Relaxed structures: Cd4Hg3ZnS8

One point defect at a time was put into Cd4Hg3ZnS8: S vacancy (site 7 of 8); Hg-on-Cd antisite (site 3 of 4); Hg vacancy (site 1 of 3). The perfect cell has 32 atoms. Its lattice was held, and the atoms relaxed.

A neutral S vacancy (site 7 of 8) in Cd4Hg3ZnS8 (Pm), 32-atom cell, relaxed in r2SCAN:
31
Lattice="0 -8.2308 0 10.1 0 0.0151 -3.3525 4.1154 9.5389" pbc="T T T"
S 7.713 -4.147 0.019
Cd 0.195 -4.131 0.057
S 7.661 0.031 0.229
S 1.081 -2.036 1.232
Zn 3.433 -1.974 1.201
S 0.944 -6.228 1.321
Zn 3.323 -6.234 1.261
Cd 6.479 -3.642 2.104
S 4.043 -4.107 2.22
S 4.284 0.052 2.266
Cd 6.941 0.436 2.744
Cd -0.49 -6.346 3.595
Cd 0.033 -2.141 3.583
S 7.558 -1.989 3.597
Hg 3.272 0.044 4.624
Hg 3.248 -4.193 4.723
S 0.678 -4.301 4.752
S 0.746 -0.037 4.828
Cd 6.997 1.886 5.428
S 4.122 -2.086 5.931
S 4.378 2.032 5.868
Cd 6.687 -2.155 6.009
S 7.512 -4.316 7.048
S 7.548 -0.035 7.13
Hg -0.038 -4.097 7.237
Hg 0.011 0.044 7.322
Hg 3.58 2.118 8.294
Hg 3.366 -2.158 8.367
S 0.945 2.088 8.543
S 0.786 -2.082 8.576
Cd -3.246 4.095 9.509

A neutral S vacancy (site 7 of 8) in Cd4Hg3ZnS8 (Pm), 32-atom cell, relaxed in PBEsol:
31
Lattice="0 -8.1656 0 10.0142 0 0.0134 -3.3254 4.0828 9.4494" pbc="T T T"
S 7.647 -4.112 0.014
Cd 0.192 -4.095 0.057
S 7.593 0.037 0.225
Zn 3.293 -6.183 1.247
S 1.071 -2.018 1.218
Zn 3.414 -1.954 1.19
S 0.926 -6.178 1.307
Cd 6.436 -3.633 2.101
S 4.011 -4.075 2.2
S 4.254 0.057 2.25
Cd 6.883 0.431 2.716
Cd 0.034 -2.119 3.548
Cd -0.494 -6.294 3.563
S 7.498 -1.966 3.564
Hg 3.266 0.041 4.601
S 0.674 -4.265 4.701
Hg 3.225 -4.166 4.671
S 0.75 -0.03 4.773
Cd 6.931 1.874 5.375
S 4.34 2.021 5.827
S 4.083 -2.074 5.876
Cd 6.627 -2.136 5.951
S 7.447 -4.28 6.976
S 7.479 -0.03 7.058
Hg -0.039 -4.074 7.16
Hg 0.006 0.023 7.231
Hg 3.525 2.104 8.238
Hg 3.335 -2.127 8.297
S 0.927 2.063 8.445
S 0.778 -2.07 8.485
Cd -3.223 4.061 9.418

A neutral Hg-on-Cd antisite (site 3 of 4) in Cd4Hg3ZnS8 (Pm), 32-atom cell, relaxed in r2SCAN:
32
Lattice="0 -8.2308 0 10.1 0 0.0151 -3.3525 4.1154 9.5389" pbc="T T T"
S 7.67 -4.115 0.032
S 7.678 0 0.021
Cd 0.11 -4.115 0.057
Cd 0.12 0 0.061
S 1.021 -6.171 1.25
Zn 3.362 -6.167 1.196
S 1.021 -2.06 1.25
Zn 3.362 -2.064 1.196
S 4.101 -4.115 2.189
S 4.073 0 2.192
Cd 6.644 -4.115 2.347
Hg 6.622 0 2.356
Cd -0.02 -6.172 3.584
S 7.539 -6.158 3.561
Cd -0.02 -2.058 3.584
S 7.539 -2.073 3.561
Hg 3.347 -4.115 4.633
Hg 3.333 0 4.643
S 0.795 -4.115 4.823
S 0.782 0 4.825
S 4.195 -2.057 5.91
S 4.195 2.057 5.91
Cd 6.734 -2.057 5.966
Cd 6.734 2.057 5.966
S 7.566 -4.115 7.182
S 7.564 0 7.181
Hg 0.028 -4.115 7.264
Hg 0.027 0 7.272
Hg 3.421 -2.058 8.337
Hg 3.421 2.058 8.337
S 0.85 -2.059 8.549
S 0.85 2.059 8.549

A neutral Hg-on-Cd antisite (site 3 of 4) in Cd4Hg3ZnS8 (Pm), 32-atom cell, relaxed in PBEsol:
32
Lattice="0 -8.1656 0 10.0142 0 0.0134 -3.3254 4.0828 9.4494" pbc="T T T"
S 7.602 -4.083 0.031
S 7.609 0 0.018
Cd 0.105 -4.083 0.059
Cd 0.113 0 0.061
S 1.009 -6.123 1.235
Zn 3.337 -6.119 1.183
S 1.009 -2.043 1.235
Zn 3.337 -2.046 1.183
S 4.07 -4.083 2.171
S 4.046 0 2.174
Cd 6.59 -4.083 2.329
Hg 6.576 0 2.337
Cd -0.018 -6.122 3.55
S 7.476 -6.11 3.529
S 7.476 -2.055 3.529
Cd -0.018 -2.043 3.55
Hg 3.323 -4.083 4.595
Hg 3.306 0 4.601
S 0.792 -4.083 4.775
S 0.778 0 4.776
S 4.156 -2.04 5.856
Cd 6.672 -2.041 5.91
S 4.156 2.04 5.856
Cd 6.672 2.041 5.91
S 7.499 -4.083 7.113
S 7.496 0 7.112
Hg 0.021 -4.083 7.191
Hg 0.018 0 7.198
Hg 3.388 -2.041 8.263
Hg 3.388 2.041 8.263
S 0.843 -2.042 8.457
S 0.843 2.042 8.457

A neutral Hg vacancy (site 1 of 3) in Cd4Hg3ZnS8 (Pm), 32-atom cell, relaxed in r2SCAN:
31
Lattice="0 -8.2308 0 10.1 0 0.0151 -3.3525 4.1154 9.5389" pbc="T T T"
Cd -0.002 -4.107 0.024
Cd -0.002 -0.008 0.024
S 0.967 -6.173 1.212
Zn 3.332 -6.173 1.184
S 0.977 -2.058 1.226
Zn 3.328 -2.058 1.188
S 4.075 -4.119 2.22
Cd 6.663 -4.101 2.231
S 4.075 0.004 2.22
Cd 6.663 -0.015 2.231
S 7.51 -6.173 3.499
S 7.533 -2.058 3.522
Cd -0.03 -6.173 3.586
Cd -0.008 -2.058 3.598
Hg 3.431 -4.229 4.718
Hg 3.431 0.113 4.718
S 0.818 -4.12 4.849
S 0.818 0.005 4.849
S 4.179 -2.058 5.938
Cd 6.728 -2.058 5.942
Cd 6.687 2.058 5.928
S 4.169 2.058 6.095
S -2.498 -4.123 7.143
S -2.498 0.008 7.143
Hg 0.088 -4.213 7.335
Hg 0.088 0.098 7.335
S 0.863 -2.058 8.542
Hg 3.552 -2.058 8.517
S 0.956 2.058 8.617
S 4.227 0.155 9.426
S 4.227 3.96 9.426

A neutral Hg vacancy (site 1 of 3) in Cd4Hg3ZnS8 (Pm), 32-atom cell, relaxed in PBEsol:
31
Lattice="0 -8.1656 0 10.0142 0 0.0134 -3.3254 4.0828 9.4494" pbc="T T T"
Cd 9.998 -4.076 0.041
Cd 9.998 -0.007 0.041
S 0.954 -6.124 1.197
Zn 3.308 -6.124 1.175
S 0.967 -2.041 1.209
Zn 3.309 -2.041 1.171
S 4.048 -4.086 2.204
Cd 6.617 -4.069 2.207
S 4.048 0.004 2.204
Cd 6.617 -0.013 2.207
S 7.451 -6.124 3.465
S 7.472 -2.041 3.491
Cd -0.025 -6.124 3.552
Cd -0.005 -2.041 3.561
Hg 3.402 -4.193 4.678
Hg 3.402 0.11 4.678
S 0.816 -4.087 4.804
S 0.816 0.004 4.804
S 4.143 -2.041 5.886
Cd 6.671 -2.041 5.889
Cd 6.623 2.041 5.868
S 4.128 2.041 6.056
S -2.481 -4.093 7.079
S -2.481 0.01 7.079
Hg 0.075 -4.18 7.264
Hg 0.075 0.098 7.264
Hg 3.508 -2.041 8.436
S 0.856 -2.041 8.451
S 0.97 2.041 8.525
S 4.177 0.17 9.323
S 4.177 3.913 9.323
